Relaxed structures from a DFT study of interstitial Si in LiTaO3 (R3c)

They can include metastable forms and reference structures, such as a clean host or a free molecule. Learned potentials proposed many of the starting structures, and made any amorphous part.

A periodic cell (Li16O48SiTa16, charge +2), relaxed in r2SCAN:
81
Lattice="5.1374 -8.8982 0 -5.1374 -8.8982 0 -5.1374 -2.9661 -9.201" pbc="T T T"
Ta -2.569 -13.344 -9.187
Ta -5.233 -14.913 -8.476
Ta -7.71 -10.383 -8.536
Ta -2.589 -10.263 -8.479
Ta -5.029 -5.975 -8.476
O -1.739 -14.892 -7.692
O -4.324 -13.294 -7.683
O -1.64 -11.855 -7.681
O -7.102 -8.831 -7.552
O -4.208 -19.533 -7.548
O -6.855 -15.009 -7.485
O -6.668 -11.675 -7.547
O -1.861 -8.815 -7.481
O -4.125 -7.328 -7.489
O -4.214 -16.151 -7.441
O -4.172 -10.522 -7.443
O -4.453 -4.474 -7.444
Li -7.688 -13.302 -6.879
Li -5.182 -8.904 -6.871
Li 0.03 -8.937 -6.865
Li -2.565 -13.349 -6.503
Ta -2.59 -16.288 -6.213
Ta -5.096 -11.869 -6.222
Ta -0.025 -11.902 -6.218
Ta -2.569 -7.419 -6.171
Li -7.701 -10.386 -5.388
O -3.569 -17.613 -5.275
O -6.145 -13.193 -5.292
O -5.754 -10.355 -5.275
O -0.646 -10.327 -5.295
O -6.048 -7.621 -5.295
O -3.523 -3.188 -5.268
O -3.189 -14.763 -5.227
O -1.031 -13.185 -5.226
O -3.482 -12.101 -5.224
O -3.553 -8.756 -5.2
O -0.919 -7.599 -5.196
O -3.236 -5.904 -5.192
Li -5.123 -14.8 -4.595
Li -0.035 -14.837 -4.597
Li -2.544 -10.412 -4.601
Ta -5.104 -8.908 -3.94
Ta -0.019 -8.871 -3.935
Ta -2.59 -4.478 -3.943
Ta -2.572 -13.349 -3.83
O -1.714 -18.008 -3.073
O 1.032 -10.278 -3.059
O -1.892 -2.868 -3.061
O -1.578 -14.688 -2.913
O -4.227 -13.537 -2.916
O 0.934 -13.547 -2.921
O -1.902 -11.817 -2.919
O -4.148 -10.217 -2.921
O -1.62 -9.133 -2.935
O -4.529 -7.382 -2.937
O 0.648 -7.381 -2.93
O -1.558 -5.739 -2.936
Si 2.569 -10.384 -2.459
Li 2.566 -7.467 -2.252
Li -2.569 -7.418 -2.315
Li 0.05 -11.844 -2.248
Li -0.046 -2.938 -2.242
Ta -0.01 -14.849 -1.613
Ta -2.557 -10.39 -1.607
Ta -0.011 -5.921 -1.611
O -3.188 -8.851 -0.652
O -1.018 -16.146 -0.628
O -0.686 -13.321 -0.606
O -3.536 -11.735 -0.607
O -0.933 -10.607 -0.616
O -1.012 -7.237 -0.649
O -3.505 -6.157 -0.645
O 1.649 -6.093 -0.603
O -0.628 -4.397 -0.629
O 1.516 -11.9 -0.519
O 1.772 -8.716 -0.515
O -0.724 -1.629 -0.518
Li -2.572 -13.344 -0.02
Li -0.113 -8.879 -0.03
Li -5.065 -8.811 -0.03
Li -2.53 -4.552 -0.038

A periodic cell (Li16O48SiTa16, charge +4), relaxed in r2SCAN:
81
Lattice="5.1374 -8.8982 0 -5.1374 -8.8982 0 -5.1374 -2.9661 -9.201" pbc="T T T"
Li -7.681 -16.286 -9.183
Li -2.606 -16.305 -9.186
Li -5.128 -11.896 -9.186
Ta -7.641 -10.343 -8.546
Ta -2.638 -10.341 -8.544
Ta -5.142 -6.014 -8.55
Ta -5.14 -14.831 -8.344
O -4.237 -19.39 -7.552
O -1.636 -11.768 -7.556
O -4.4 -4.435 -7.552
O -1.585 -15.035 -7.491
O -6.735 -11.653 -7.492
O -4.239 -10.594 -7.526
O -1.951 -8.902 -7.499
O -7.048 -8.829 -7.526
O -4.12 -7.275 -7.527
O -4.115 -16.14 -7.426
O -6.783 -15.06 -7.427
O -4.51 -13.291 -7.427
Li -5.17 -17.702 -6.969
Li -7.614 -13.364 -6.959
Li -2.626 -13.419 -6.97
Li -5.137 -8.898 -6.841
Ta 0.002 -11.869 -6.613
Ta -2.511 -16.371 -6.179
Ta -5.126 -11.791 -6.178
Ta -2.647 -7.441 -6.178
O -3.538 -17.634 -5.16
O -3.116 -14.732 -5.231
O -6.235 -13.135 -5.233
O -5.789 -10.302 -5.201
O -3.593 -8.763 -5.2
O -0.928 -7.729 -5.229
O -6.031 -7.626 -5.194
O -3.227 -5.914 -5.166
O -0.845 -13.026 -5.07
O -3.52 -12.044 -5.149
O 1.426 -12.012 -5.068
O -0.586 -10.555 -5.063
Li -5.137 -14.827 -4.759
Li -7.675 -10.378 -4.618
Li -2.588 -10.36 -4.622
Li -5.146 -5.956 -4.622
Si -0.004 -11.861 -3.956
Ta -2.62 -13.398 -3.916
Ta -5.141 -8.896 -3.85
Ta -0.019 -8.83 -3.915
Ta -2.506 -4.469 -3.912
O 0.749 -13.219 -3.019
O -1.548 -11.839 -3.014
O 0.797 -10.537 -3.011
O -1.668 -18.054 -2.908
O -1.589 -14.646 -2.89
O -4.215 -13.529 -2.903
O -4.079 -10.209 -2.907
O -1.614 -9.1 -2.891
O 0.668 -7.383 -2.908
O -4.523 -7.319 -2.915
O -1.593 -5.784 -2.905
O -1.934 -2.945 -2.902
Li -2.549 -16.355 -2.313
Li -5.112 -11.821 -2.324
Li -2.615 -7.409 -2.314
Li 0.007 -11.859 -1.667
Ta -0.053 -14.81 -1.568
Ta -2.525 -10.354 -1.568
Ta 2.569 -10.437 -1.567
Ta -0.001 -5.934 -1.61
O -3.557 -11.718 -0.674
O 1.904 -8.859 -0.679
O -3.491 -6.12 -0.669
O -1.013 -16.133 -0.624
O -3.186 -8.86 -0.616
O -0.987 -7.258 -0.618
O 1.634 -6.124 -0.614
O -0.657 -4.421 -0.617
O -0.943 -1.711 -0.615
O -0.614 -13.301 -0.53
O 1.553 -11.684 -0.531
O -0.937 -10.612 -0.525
Li -5.138 -8.899 -0.499

A periodic cell (Li16O48SiTa16), relaxed in r2SCAN:
81
Lattice="5.1374 -8.8982 0 -5.1374 -8.8982 0 -5.1374 -2.9661 -9.201" pbc="T T T"
Li -5.155 -11.818 -9.181
Li 0.027 -11.883 -9.067
Ta -7.714 -10.41 -8.512
Ta -2.587 -10.375 -8.465
Ta -5.149 -5.926 -8.485
Ta -5.154 -14.822 -8.393
O -1.682 -15.104 -7.616
O -7.014 -8.867 -7.578
O -1.956 -8.806 -7.552
O -4.501 -4.381 -7.586
O -4.184 -19.454 -7.52
O -4.16 -16.224 -7.548
O -6.807 -14.99 -7.474
O -6.668 -11.68 -7.494
O -1.597 -11.685 -7.494
O -4.213 -10.58 -7.458
O -4.147 -7.242 -7.51
O -4.447 -13.322 -7.434
Li -7.762 -13.281 -6.962
Li -2.476 -13.431 -6.914
Li -5.131 -8.872 -6.876
Li -0.043 -8.941 -6.897
Ta -2.562 -16.436 -6.266
Ta -5.102 -11.853 -6.171
Ta -2.581 -7.411 -6.186
Ta -0.025 -11.856 -6.147
O -0.964 -13.576 -5.521
O -3.313 -14.891 -5.38
O -0.696 -10.118 -5.373
O -6.069 -7.707 -5.253
O -3.383 -3.182 -5.349
O -3.549 -17.671 -5.214
O -6.107 -13.21 -5.16
O -5.76 -10.374 -5.155
O -3.581 -8.729 -5.214
O -0.944 -7.545 -5.225
O -3.243 -5.886 -5.205
O -3.469 -12.096 -5.143
Li -5.102 -6.129 -4.758
Li 2.557 -10.387 -4.572
Li -2.575 -10.346 -4.618
Li -0.059 -5.996 -4.573
Ta -2.773 -13.641 -4.006
Ta -2.529 -4.421 -3.984
Si -0.658 -12.508 -3.889
Ta -5.128 -8.902 -3.859
Ta -0.048 -8.881 -3.924
O 0.635 -13.348 -3.092
O -4.526 -7.306 -2.961
O 0.597 -7.29 -2.995
O -1.633 -17.988 -2.895
O -1.693 -14.766 -2.852
O -4.086 -10.219 -2.914
O 0.982 -10.148 -2.891
O -1.661 -9.048 -2.914
O -1.696 -5.727 -2.88
O -2.011 -2.904 -2.924
O -4.314 -13.491 -2.83
O -1.56 -11.66 -2.703
Li -2.598 -7.388 -2.253
Li 2.457 -7.468 -2.246
Li -0.007 -2.944 -2.219
Li 0.094 -11.524 -1.799
Ta -0.078 -14.841 -1.559
Ta -2.549 -10.384 -1.562
Ta 2.581 -10.355 -1.575
Ta -0.031 -5.896 -1.592
O -3.53 -6.122 -0.671
O -0.999 -16.145 -0.571
O -0.631 -13.276 -0.595
O -3.566 -11.713 -0.64
O 1.548 -11.643 -0.583
O -3.215 -8.836 -0.614
O 1.917 -8.818 -0.615
O -1.027 -7.262 -0.647
O 1.597 -6.156 -0.594
O -0.679 -4.38 -0.627
O -0.915 -1.673 -0.641
O -0.933 -10.52 -0.455
Li 2.561 -13.316 0
Li 2.541 -4.46 -0.007

A periodic cell (Li16O48SiTa16, charge +3, atomic moments summing to 0.7 μB), relaxed in r2SCAN:
81
Lattice="5.1374 -8.8982 0 -5.1374 -8.8982 0 -5.1374 -2.9661 -9.201" pbc="T T T"
Ta -2.571 -13.348 -9.063
Ta -5.241 -14.927 -8.497
Ta -7.71 -10.382 -8.531
Ta -2.599 -10.25 -8.498
Ta -5.012 -5.975 -8.494
O -1.739 -14.846 -7.676
O -4.281 -13.319 -7.673
O -1.684 -11.88 -7.67
O -7.103 -8.826 -7.551
O -4.213 -19.538 -7.546
O -4.191 -16.144 -7.473
O -6.84 -15.011 -7.487
O -6.66 -11.676 -7.545
O -4.178 -10.546 -7.474
O -1.869 -8.824 -7.487
O -4.132 -7.318 -7.49
O -4.471 -4.455 -7.48
Li -5.101 -17.834 -6.883
Li -7.691 -13.295 -6.896
Li -5.187 -8.91 -6.887
Li -2.565 -13.349 -6.434
Ta -2.596 -16.289 -6.206
Ta -5.096 -11.865 -6.211
Ta -0.018 -11.906 -6.208
Ta -2.569 -7.418 -6.168
Li -7.702 -10.386 -5.438
O -3.574 -17.616 -5.273
O -6.147 -13.187 -5.286
O -5.755 -10.35 -5.271
O -0.64 -10.332 -5.289
O -6.056 -7.628 -5.286
O -3.516 -3.191 -5.266
O -3.185 -14.767 -5.212
O -1.032 -13.18 -5.211
O -3.487 -12.105 -5.208
O -3.549 -8.757 -5.199
O -0.921 -7.596 -5.195
O -3.241 -5.904 -5.194
Li -5.117 -14.79 -4.594
Li -0.048 -14.836 -4.597
Li -2.54 -10.422 -4.599
Ta -5.089 -8.904 -3.946
Ta -0.026 -8.857 -3.942
Ta -2.597 -4.495 -3.948
Ta -2.572 -13.349 -3.807
O -1.701 -18.008 -3.02
O 1.03 -10.268 -3.014
O -1.9 -2.876 -3.014
O -1.573 -14.69 -2.9
O 0.938 -13.551 -2.919
O -4.231 -13.538 -2.901
O -1.9 -11.813 -2.904
O -4.146 -10.211 -2.92
O -1.621 -9.13 -2.936
O -4.523 -7.381 -2.937
O 0.644 -7.383 -2.928
O -1.559 -5.741 -2.936
Si 2.569 -10.384 -2.523
Li 0.039 -11.85 -2.261
Li 2.567 -7.451 -2.263
Li -2.568 -7.417 -2.304
Li -0.034 -2.944 -2.255
Ta 0.001 -14.863 -1.61
Ta -2.551 -10.373 -1.606
Ta -0.026 -5.925 -1.608
O -1.014 -16.15 -0.614
O -0.668 -13.315 -0.612
O 1.542 -11.82 -0.568
O -3.551 -11.723 -0.612
O -0.932 -10.601 -0.602
O -3.192 -8.847 -0.649
O 1.829 -8.776 -0.568
O -1.015 -7.244 -0.646
O -3.499 -6.156 -0.641
O 1.648 -6.111 -0.609
O -0.634 -4.398 -0.616
O -0.811 -1.649 -0.57
Li -2.57 -13.344 -0.058
Li -0.09 -8.872 -0.043
Li -5.072 -8.835 -0.043
Li -2.546 -4.536 -0.049

A periodic cell (Li16O48SiTa16, charge +4), relaxed in r2SCAN:
81
Lattice="5.1374 -8.8982 0 -5.1374 -8.8982 0 -5.1374 -2.9661 -9.201" pbc="T T T"
Li -5.098 -11.858 -9.182
Li -0.053 -11.915 -9.192
Ta -5.06 -14.858 -8.488
Ta -2.567 -10.481 -8.526
Ta -5.142 -6.007 -8.492
Ta -7.716 -10.425 -8.346
O -1.533 -11.78 -7.562
O -4.205 -10.669 -7.558
O -1.875 -8.913 -7.61
O -4.105 -16.184 -7.489
O -6.754 -15.079 -7.529
O -1.633 -15.113 -7.504
O -4.451 -13.35 -7.463
O -7.046 -8.895 -7.453
O -4.147 -7.359 -7.494
O -4.514 -4.484 -7.476
O -4.223 -19.516 -7.394
O -6.693 -11.751 -7.428
Li -5.122 -17.809 -7.018
Li -2.513 -13.402 -6.961
Li -5.135 -9.014 -6.979
Li -2.565 -4.498 -6.829
Ta -2.491 -7.483 -6.391
Ta -2.547 -16.335 -6.196
Ta -0.039 -11.983 -6.194
Ta -5.121 -11.892 -6.177
O -3.569 -17.715 -5.235
O -3.231 -14.788 -5.229
O -1.045 -13.274 -5.229
O -6.085 -13.204 -5.176
O -5.738 -10.337 -5.241
O -0.929 -7.721 -5.222
O -6.013 -7.645 -5.195
O -3.126 -6.066 -5.188
O -3.54 -3.288 -5.199
O -3.377 -11.795 -5.124
O -0.977 -10.488 -5.119
O -3.31 -9.016 -5.129
Li -0.023 -5.985 -4.623
Li -5.064 -5.938 -4.622
Li -2.539 -1.601 -4.622
Si -2.56 -10.43 -4.306
Ta -2.58 -13.489 -3.882
Ta -5.185 -8.892 -3.914
Ta 0.114 -8.946 -3.932
Ta -2.562 -4.51 -3.878
Li -2.484 -7.442 -3.841
O -1.972 -11.731 -3.082
O -3.961 -10.297 -3.088
O -1.74 -9.246 -3.087
O -1.569 -18.074 -2.887
O -1.566 -14.689 -2.884
O -4.226 -13.637 -2.927
O 0.933 -13.635 -2.925
O 1.035 -10.3 -2.946
O 0.605 -7.483 -2.889
O -4.363 -7.446 -2.928
O -1.618 -5.929 -2.915
O -1.901 -2.993 -2.925
Li 0 -11.929 -2.371
Li -5.108 -11.927 -2.343
Li 2.573 -7.473 -2.185
Li -2.615 -7.412 -1.776
Ta 0.036 -14.875 -1.554
Ta 2.592 -10.48 -1.584
Ta -0.034 -6.002 -1.558
Ta -2.552 -10.428 -1.448
O -1.001 -16.212 -0.667
O 1.954 -8.926 -0.653
O -0.601 -13.331 -0.624
O -3.529 -11.793 -0.609
O 1.596 -11.771 -0.592
O -0.883 -10.598 -0.615
O -3.224 -8.912 -0.553
O -1.052 -7.308 -0.568
O 1.627 -6.234 -0.647
O -0.644 -4.466 -0.608
O -0.883 -1.778 -0.623
O -3.505 -6.22 -0.527
Li -2.525 -13.477 -0.142
Li -2.552 -4.526 0

A periodic cell (Li38O114SiTa38, charge +2), relaxed in r2SCAN:
191
Lattice="7.706 10.3812 4.6005 12.8434 -1.483 -4.6005 -5.1374 11.8642 -4.6005" pbc="T T T"
O 6.034 10.392 -7.682
O 8.585 11.612 -7.578
O 8.418 8.881 -7.42
Li 7.717 13.336 -6.862
Li 10.323 8.874 -6.84
Li 5.137 8.897 -6.52
Ta 10.303 5.922 -6.166
Ta 2.566 10.422 -6.19
Ta 7.742 10.362 -6.19
Ta 10.262 14.821 -6.197
O 6.785 5.745 -5.27
O 1.582 9.047 -5.27
O 7.043 11.902 -5.27
O 12.19 3.011 -5.217
O 9.282 4.616 -5.212
O 11.95 5.723 -5.219
O 4.508 7.472 -5.235
O 9.664 7.466 -5.228
O 6.685 9.068 -5.235
O 11.837 9.07 -5.234
O -0.902 10.173 -5.243
O 4.215 10.156 -5.235
O 9.334 10.197 -5.202
O 1.913 11.884 -5.202
O 12.202 11.918 -5.222
O 4.114 13.535 -5.227
O 9.26 13.491 -5.242
O 6.773 14.63 -5.213
O 11.905 14.605 -5.239
O 9.581 16.325 -5.192
O 11.815 17.741 -5.102
Li 10.276 3.027 -4.556
Li 2.566 7.399 -4.584
Li 7.719 7.422 -4.585
Li 12.848 7.419 -4.57
Li -0.005 11.863 -4.566
Li 5.124 11.872 -4.584
Li 10.275 11.866 -4.566
Li 12.902 16.194 -4.618
Li 7.651 16.285 -4.556
Ta 12.843 19.28 -4.584
Ta 10.231 0.113 -3.864
Ta 12.843 4.447 -3.871
Ta 7.698 4.455 -3.902
Ta 0.008 8.901 -3.903
Ta 5.136 8.898 -3.859
Ta 10.29 8.884 -3.87
Ta -2.572 13.347 -3.9
Ta 7.703 13.338 -3.902
Ta 12.843 13.348 -3.9
Ta 2.571 13.368 -3.87
Ta 10.196 17.703 -3.863
Ta 15.53 17.775 -3.863
O 13.689 17.754 -3.079
O 11.099 19.31 -3.08
O 8.348 5.992 -2.952
O 1.014 7.57 -2.952
O 6.048 13.132 -2.952
O 13.468 14.936 -2.978
O 5.784 1.523 -2.92
O 10.958 1.568 -2.889
O 3.564 3.114 -2.926
O 13.847 3.113 -2.93
O 8.712 3.151 -2.93
O 6.053 4.24 -2.932
O 11.195 4.26 -2.918
O 3.195 5.98 -2.949
O 13.508 5.968 -2.916
O 6.123 7.584 -2.896
O 11.298 7.571 -2.925
O -1.629 8.675 -2.93
O 3.505 8.701 -2.896
O 8.635 8.676 -2.948
O 13.798 8.671 -2.925
O 0.643 10.434 -2.934
O 5.781 10.409 -2.896
O 10.932 10.428 -2.927
O 16.066 10.422 -2.92
O -1.575 12.024 -2.92
O 3.579 12.039 -2.947
O 8.713 12.021 -2.933
O 13.851 12.038 -2.931
O 11.199 13.147 -2.92
O 16.321 13.146 -2.929
O 0.913 13.152 -2.926
O -1.941 14.874 -2.931
O 3.205 14.897 -2.926
O 8.326 14.869 -2.931
O 16.428 16.419 -2.889
O 1.002 16.513 -2.925
O 6.124 16.464 -2.919
O 3.488 17.613 -2.915
O 8.573 17.605 -2.889
O 8.648 -0.115 -2.819
O 11.187 16.447 -2.818
Li -0.001 5.923 -2.272
Li 5.121 5.934 -2.299
Li 10.281 5.936 -2.272
Li 2.577 10.391 -2.297
Li 7.71 10.367 -2.298
Li 12.854 10.367 -2.276
Li 0.004 14.846 -2.277
Li 5.128 14.834 -2.272
Li 15.395 14.825 -2.261
Li 7.708 19.294 -2.261
Li 7.7 1.537 -2.239
Li 15.45 5.957 -2.242
Li 10.228 14.799 -2.24
Ta 5.135 2.948 -1.605
Ta -0.032 2.964 -1.579
Ta 10.268 2.995 -1.565
Ta 2.525 7.401 -1.588
Ta 7.738 7.383 -1.588
Ta 12.859 7.387 -1.579
Ta -0.016 11.873 -1.605
Ta 5.147 11.907 -1.588
Ta 10.29 11.872 -1.605
Ta 15.409 11.878 -1.597
Ta 2.584 16.34 -1.579
Ta 7.682 16.293 -1.565
Ta 12.808 16.291 -1.589
Ta 5.15 20.756 -1.597
Li 5.137 8.898 -0.752
O 4.207 7.177 -0.686
O 7.093 8.953 -0.686
O 4.111 10.564 -0.685
O 1.947 0.042 -0.639
O 4.125 1.643 -0.621
O 1.625 2.738 -0.628
O 6.774 2.75 -0.634
O 4.479 4.488 -0.627
O 9.617 4.522 -0.619
O 1.558 6.069 -0.629
O 6.711 6.078 -0.641
O 11.846 6.086 -0.616
O 9.376 7.213 -0.63
O 14.509 7.169 -0.63
O 1.908 8.944 -0.642
O 12.229 8.937 -0.629
O 9.285 10.534 -0.628
O 19.504 10.545 -0.629
O 14.402 10.564 -0.638
O 11.925 11.65 -0.622
O 1.646 11.672 -0.628
O 6.791 11.671 -0.641
O 17.053 11.717 -0.593
O 4.475 13.412 -0.63
O 9.642 13.39 -0.634
O 14.758 13.411 -0.642
O 1.558 15.02 -0.628
O 6.687 14.966 -0.618
O 11.869 14.994 -0.601
O 4.218 16.115 -0.616
O 9.338 16.075 -0.627
O 7.061 17.83 -0.613
O 1.948 17.878 -0.629
O 4.189 19.415 -0.59
O 17.162 9.074 -0.503
O 1.845 20.639 -0.503
Li 0.071 0.109 -0.018
Li 2.536 4.428 0.013
Li 7.698 4.45 0.031
Li 10.308 8.88 0.013
Li 15.279 8.905 -0.019
Li 7.706 13.339 0.031
Li 12.844 13.343 0.035
Li 2.566 13.384 0.012
Li 5.189 17.762 0.045
Ta 5.106 5.891 0.664
Ta 10.273 5.933 0.729
Ta 2.547 10.427 0.663
Ta 7.756 10.375 0.663
Ta 12.844 10.379 0.7
Ta 5.135 14.829 0.73
Ta 10.253 14.822 0.73
O 5.805 7.514 1.535
O 3.604 9.012 1.535
O 6.002 10.17 1.537
O 13.905 9.045 1.623
O 3.49 5.739 1.682
O 10.928 7.47 1.67
O 8.697 9.052 1.682
O 11.206 10.163 1.67
O 8.317 11.891 1.674
O 6.119 13.494 1.685
O 8.613 14.608 1.676
O 5.797 16.351 1.682
Si 5.137 8.898 2.141
Li 10.257 11.86 2.324
Li 7.663 7.435 2.36
Li 5.14 11.819 2.357

A periodic cell (Li38O114SiTa38, charge +4), relaxed in r2SCAN:
191
Lattice="7.706 10.3812 4.6005 12.8434 -1.483 -4.6005 -5.1374 11.8642 -4.6005" pbc="T T T"
Li 7.712 10.384 -9.167
O 8.348 8.954 -7.54
O 6.155 10.555 -7.537
O 8.651 11.682 -7.519
Li 5.146 8.912 -6.922
Li 10.256 8.891 -6.89
Li 7.683 13.35 -6.873
Ta 10.29 5.914 -6.187
Ta 2.56 10.42 -6.178
Ta 7.745 10.416 -6.213
Ta 10.227 14.823 -6.172
O 12.281 3.05 -5.25
O 11.913 14.642 -5.268
O 9.294 4.595 -5.219
O 6.811 5.718 -5.221
O 11.954 5.725 -5.222
Li 2.568 7.415 -5.163
O 9.642 7.444 -5.221
O 4.513 7.463 -5.229
O 11.833 9.047 -5.248
O 1.555 9.076 -5.229
O 6.729 9.064 -5.234
O -0.94 10.193 -5.235
O 4.219 10.191 -5.233
O 9.369 10.154 -5.231
O 1.919 11.939 -5.221
O 7.078 11.914 -5.228
O 12.204 11.902 -5.234
O 4.136 13.512 -5.221
O 9.288 13.522 -5.224
O 6.796 14.606 -5.236
O 9.642 16.36 -5.18
O 11.835 17.965 -5.18
Li 12.822 7.423 -4.652
Li 10.26 2.926 -4.64
Li 7.733 7.398 -4.602
Li 0 11.895 -4.603
Li 5.136 11.878 -4.579
Li 10.274 11.856 -4.566
Li 7.704 16.311 -4.582
Li 12.844 16.313 -4.581
Ta 5.227 8.933 -3.967
Ta -0.075 8.958 -3.968
Ta 10.268 -0.003 -3.895
Ta 7.732 4.438 -3.885
Ta 12.797 4.387 -3.929
Ta 10.307 8.865 -3.912
Ta 7.682 13.344 -3.865
Ta -2.558 13.392 -3.912
Ta 2.565 13.377 -3.886
Ta 12.842 13.356 -3.897
Ta 15.425 17.778 -3.865
Ta 10.274 17.795 -3.786
O 10.914 1.543 -2.956
O 3.305 5.942 -2.961
O 13.87 5.938 -3.042
O 0.925 7.514 -2.961
O 11.349 7.528 -2.974
O 3.475 8.791 -2.961
O 13.861 12.023 -2.957
O -1.918 14.963 -2.975
O 3.479 17.577 -2.958
O 8.625 -0.211 -2.936
O 5.786 1.535 -2.911
O 3.581 3.121 -2.932
O 8.737 3.128 -2.927
O 13.844 3.126 -2.932
O 6.079 4.228 -2.926
O 11.245 4.294 -2.893
O 8.341 5.981 -2.916
O 6.118 7.591 -2.926
O -1.656 8.685 -2.932
O 8.639 8.684 -2.939
O 13.766 8.694 -2.931
O 0.641 10.403 -2.928
O 5.781 10.439 -2.932
O 10.927 10.396 -2.919
O 16.072 10.369 -2.904
O -1.566 12.038 -2.939
O 3.574 12.049 -2.926
O 8.718 12.022 -2.938
O 0.926 13.132 -2.914
O 6.051 13.142 -2.91
O 11.2 13.12 -2.936
O 16.321 13.116 -2.926
O 3.198 14.902 -2.928
O 8.341 14.879 -2.926
O 13.485 14.882 -2.936
O 0.941 16.489 -2.901
O 6.144 16.474 -2.935
O 11.262 16.465 -2.866
O 16.416 16.467 -2.91
O 8.628 17.606 -2.866
O 13.768 17.582 -2.925
O 10.933 19.317 -2.866
Li -0.08 5.865 -2.389
Li 5.234 5.894 -2.382
Li 2.551 10.485 -2.389
Li 7.717 1.494 -2.278
Li 10.29 5.947 -2.268
Li 7.709 10.399 -2.29
Li 12.856 10.397 -2.274
Li -0.019 14.837 -2.269
Li 5.121 14.833 -2.279
Li 10.281 14.815 -2.324
Li 15.417 14.814 -2.277
Li 7.688 19.28 -2.32
Ta 2.569 7.415 -2.047
Li 15.414 5.933 -1.714
Ta 0.019 2.914 -1.634
Ta 5.145 2.988 -1.586
Ta 10.276 2.95 -1.576
Ta 18.009 7.377 -1.57
Ta 7.74 7.456 -1.634
Ta 12.861 7.458 -1.57
Ta 10.286 11.812 -1.613
Ta -0.054 11.873 -1.634
Ta 5.113 11.859 -1.586
Ta 15.393 11.869 -1.574
Ta 2.582 16.322 -1.572
Ta 7.676 16.285 -1.576
Ta 12.881 16.3 -1.576
Ta 5.086 20.777 -1.612
O 6.628 6.147 -0.65
O 11.862 6.093 -0.666
O 17.325 8.927 -0.668
O 1.637 11.565 -0.651
O 1.934 0.071 -0.63
O 4.145 1.663 -0.619
O 1.661 2.759 -0.648
O 6.784 2.786 -0.616
O 4.476 4.525 -0.624
O 9.645 4.498 -0.64
O 9.341 7.208 -0.633
O 14.486 7.199 -0.58
O 12.205 8.924 -0.625
O 7.056 8.958 -0.649
O 4.118 10.512 -0.623
O 9.247 10.538 -0.629
O 14.389 10.538 -0.634
O 19.553 10.551 -0.632
O 11.917 11.641 -0.628
O 17.052 11.641 -0.643
O 6.761 11.656 -0.619
O 4.469 13.382 -0.617
O 9.623 13.369 -0.634
O 14.77 13.389 -0.62
O 1.557 15.003 -0.639
O 6.684 14.97 -0.62
O 11.854 14.978 -0.632
O 4.212 16.108 -0.62
O 9.344 16.088 -0.628
O 7.045 17.837 -0.633
O 1.933 17.862 -0.635
O 4.123 19.451 -0.627
O 1.626 20.561 -0.624
O 1.752 6.237 -0.491
O 3.997 7.298 -0.492
O 1.954 8.711 -0.491
Li 2.572 4.428 -0.051
Li 7.74 4.461 0.009
Li 5.154 8.909 -0.049
Li 10.268 8.9 0.034
Li 15.412 8.901 0.018
Li 7.678 13.329 -0.002
Li 12.855 13.339 0.023
Li 2.54 13.369 0.008
Li 5.126 17.789 0.022
Si 2.567 7.415 0.609
Ta 10.26 14.734 0.633
Ta 5.212 5.924 0.671
Ta 10.28 5.926 0.704
Ta 2.537 10.45 0.67
Ta 7.659 10.368 0.689
Ta 12.85 10.401 0.736
Ta 5.113 14.812 0.714
O 3.334 6.078 1.558
O 3.343 8.746 1.558
O 5.98 10.136 1.626
O 5.782 7.46 1.668
O 10.897 7.469 1.664
O 8.674 9.067 1.683
O 13.85 9.066 1.676
O 11.189 10.168 1.661
O 8.337 11.905 1.661
O 6.144 13.516 1.689
O 8.651 14.634 1.674
O 5.759 16.35 1.675
Li 7.713 7.393 2.327
Li 5.138 11.845 2.336
Li 10.288 11.85 2.311
